Cubic YAg2Sn from first principles

YAg2Sn was built from YPd2Sn (Fm-3m) by replacing Pd by Ag.

Method
PBEsol: plane-wave DFT (VASP), gave the structure
PET-OMAD-S: machine-learned potential, relaxed for itself
LAK: meta-GGA DFT (VASP), relaxed for itself

Computing times, on virtual CPUs of a shared Intel Xeon server
Method | k-points | One run
PBEsol (VASP) | 9×9×9 | 30 s on 1 CPU
LAK (VASP) | 9×9×9 | 2.2 min on 1 CPU
PET-OMAD-S | n/a | under 1 s on 1 CPU
One run is the wall time to compute the 4-atom cell from scratch, at fixed geometry with those k-points, plus any analysis of its bands, orbitals and charges, which differs between methods.

The thermal expansion is from quasi-harmonic theory to first order, for the perfect crystal. Against 85 measured crystals, PBEsol's mean coefficient was typically 8% off in insulators and 12% in metals, mostly too low, and one time in ten a quarter off or more. The phonons were computed in supercells, with k-meshes of their own and a smearing of 0.3 eV. The heat capacity is that of harmonic phonons and any free electrons at the static lattice, with the work of expansion. Against 97 measured crystals, PBEsol's heat capacity was typically 1.5% off, and one time in ten 5% or more.

Structure
data_YAg2Sn
_symmetry_space_group_name_H-M 'Fm-3m'
_symmetry_Int_Tables_number 225
_cell_length_a 6.908
_cell_length_b 6.908
_cell_length_c 6.908
_cell_angle_alpha 90
_cell_angle_beta 90
_cell_angle_gamma 90
loop_
_atom_site_label
_atom_site_fract_x
_atom_site_fract_y
_atom_site_fract_z
Y1 0 0 0.5
Ag1 0.25 0.25 0.25
Sn1 0 0 0

Properties
Property | PBEsol | PET-OMAD-S | LAK
Formation energy (eV/atom) | −0.422 | n/a | −0.236
Volume per atom (Å³) | 20.60 | 20.60 | 22.74
Mean linear thermal expansion coefficient at 300 K (10⁻⁶/K) | 17.8 | n/a | n/a
Heat capacity at constant pressure at 300 K (J/(K·mol of atoms)) | 25.5 | n/a | n/a

It has no band gap in PBEsol.

Stability
At 0 K, PBEsol finds no imaginary vibration at the zone centre, though PET-OMAD-S finds almost no stiffness against one strain.